Relaxed structures: Mg3ZnO4

In Mg3ZnO4, every O atom was replaced by S or Se. Each began in the structure of Mg3ZnO4, and the atoms and the lattice relaxed within its symmetry.

Mg3ZnS4 (P4/mmm), relaxed in LDA (VASP):
{"group": "P4/mmm", "cell": {"a": 3.603, "c": 10.185}, "sites": [["Mg", "1b", 0, 0, 0.5], ["Mg", "2h", 0.5, 0.5, 0.2473], ["S", "1c", 0.5, 0.5, 0], ["S", "1d", 0.5, 0.5, 0.5], ["S", "2g", 0, 0, 0.2455], ["Zn", "1a", 0, 0, 0]]}
